Cd4Zn2STe5 (P3m1)

Cd4Zn2STe5 was built from Cd4Hg2STe5 (P3m1; itself made from CdTe by substitution) by replacing Hg by Zn.

Structure relaxed by r2SCAN in our DFT code. Relaxed separately: the hybrid HSE06 (VASP).

Computing times, on virtual CPUs of a shared AMD EPYC server
Method | k-points | One run
r2SCAN (our DFT code) | 7×7×1 | 66 s on 1 CPU
r2SCAN (VASP) | 7×7×1 | not given
r2SCAN+D3(BJ)-ATM (our DFT code) | 7×7×1 | 56 s on 1 CPU
TASK (VASP) | 7×7×1 | not given
PBE0-1/3 (VASP) | 4×4×1 | not given
HSE06 (VASP) | 4×4×1 | not given
One run is the wall time to compute the 12-atom cell from scratch, at fixed geometry with those k-points, plus any analysis of its bands, orbitals and charges, which differs between methods. Semilocal runs correct the energies, forces and stresses of PBE0-1/3 (VASP) and HSE06 (VASP) for a coarse k-mesh, and a single run's time leaves them out.

A machine-learned potential finds that this structure, once disturbed, distorts and gains at least 24 meV per atom. Spin-orbit coupling is left out of the properties listed below, though the crystal holds Te. The formation energy's elemental references include the S8 molecule. The HSE06 k-mesh is coarse, which can put its gap about 0.1 eV off.

Method | Band gap (eV) | Formation energy (eV/atom) | Volume per atom (Å³)
r2SCAN | 0.62 | −0.543 | 31.39
HSE06 | 1.03 | −0.560 | 31.57

In r2SCAN the gap is direct; the valence edge is mainly Te p. PBE0-1/3 typically makes a semiconductor's gap 1.1 eV too wide. The hybrid PBE0-1/3 in the program VASP disagrees on the band gap, giving 2.21 eV. All-electron LDA in the program FLEUR disagrees on the band gap, giving 0.04 eV.

At 0 K, r2SCAN finds no imaginary vibration at the zone centre, though the machine-learned potential PET-OMat-S+D3(BJ) finds a vibration that is very soft or unstable.

data_Cd4Zn2STe5
_symmetry_space_group_name_H-M 'P3m1'
_symmetry_Int_Tables_number 156
_cell_length_a 4.447
_cell_length_b 4.447
_cell_length_c 21.997
_cell_angle_alpha 90
_cell_angle_beta 90
_cell_angle_gamma 120
loop_
_atom_site_label
_atom_site_fract_x
_atom_site_fract_y
_atom_site_fract_z
S1 0.3333 0.6667 0.805
Cd1 0.3333 0.6667 0.1557
Cd2 0.6667 0.3333 0.3337
Cd3 0 0 0.5117
Cd4 0.3333 0.6667 0.6896
Te1 0 0 0.1058
Te2 0.3333 0.6667 0.2835
Te3 0.6667 0.3333 0.4614
Te4 0 0 0.6394
Te5 0.6667 0.3333 0.949
Zn1 0 0 0.9858
Zn2 0.6667 0.3333 0.8294